Li2TeO3 (P321)

This crystal was modelled from Cs2TeO3 (P321) by replacing Cs by Li.

Structure relaxed by r2SCAN in our DFT code. Also run on that structure: the hybrid HSE06 (VASP). Relaxed separately: PBEsol (our DFT code).

Computing times, on virtual CPUs of a shared AMD EPYC server
Method | k-points | One run
r2SCAN (our DFT code) | 6×6×5 | 42 s on 1 CPU
PBEsol (our DFT code) | 6×6×5 | 23 s on 1 CPU
r2SCAN+D3(BJ) (our DFT code) | 6×6×5 | 23 s on 1 CPU
TASK (VASP) | 6×6×5 | not given
HSE06 (VASP) | 4×4×3 | not given
DD-r2SCANH (VASP) | 4×4×3 | not given
HSE06+BSE (VASP) | 6×6×4 | not given
One run is the wall time to compute the 12-atom cell from scratch, at fixed geometry with those k-points, plus any analysis of its bands, orbitals and charges, which differs between methods. One run of DD-r2SCANH (VASP) leaves out the run for its permittivity. The time of a method with +BSE in its name includes its semilocal bands and screening, but not the run whose gap it borrows.

A machine-learned potential finds that this structure, once disturbed, distorts and gains at least 141 meV per atom. Spin-orbit coupling is left out of the properties listed below, though the crystal holds Te.

The crystal is trigonal (P321). Its primitive cell in POSCAR format:
Li2TeO3
1.0
5.291 0 0
-2.6455 4.5821 0
0 0 6.3732
O Te Li
6 2 4
Direct
0.0307 0.3354 0.7731
0.6646 0.6953 0.7731
0.3047 0.9693 0.7731
0.3354 0.0307 0.2269
0.6953 0.6646 0.2269
0.9693 0.3047 0.2269
0.3333 0.6667 0.6466
0.6667 0.3333 0.3534
0 0 0
0 0 0.5
0.3333 0.6667 0.1541
0.6667 0.3333 0.8459

Property | Method and value
Band gap (eV) | r2SCAN gives 3.15, HSE06 gives 3.93, PBEsol gives 2.65
Formation energy (eV/atom) | r2SCAN gives −1.566, PBEsol gives −1.503
Volume per atom (Å³) | r2SCAN gives 12.88, PBEsol gives 12.63
Harmonic-mean electron mass (m_e) | r2SCAN gives 1.320, PBEsol gives 1.298
Long-wavelength refractive index | r2SCAN gives 1.84, PBEsol gives 1.93
Highest TO phonon at Γ (cm⁻¹) | r2SCAN gives 759, PBEsol gives 729

In r2SCAN the gap is indirect; the valence edge is mainly O p; the conduction edge is mainly Te p and O p. The hybrid DD-r2SCANH in the program VASP disagrees on the band gap, giving 5.23 eV. Excitons were added by the Bethe-Salpeter equation (HSE06+BSE, in VASP), on PBEsol bands moved rigidly to the gap of HSE06. In tests, such excitons' binding energies lay up to 35% above those of published calculations. The ions are held still. In a polar crystal their screening weakens the real binding, at times severalfold if it is well under 1 eV. The equation's k-mesh and limited bands can put its refractive index 5% off, or 10% near the absorption edge. HSE06's gap is often 1 to 3 eV too narrow in a wide-gap crystal, and about 1 eV in a thin film, which puts the excitons too low by as much, and an index up to 15% too high. In HSE06+BSE, the lowest direct exciton's binding energy is 1.13 eV, the lowest bright exciton's energy is 3.29 eV and the mean refractive index at 589 nm is 2.08. The binding energy counts from the smallest direct gap, and that exciton is bright.

At 0 K, r2SCAN finds it unstable, with imaginary vibration at the zone centre (down to 252i cm⁻¹).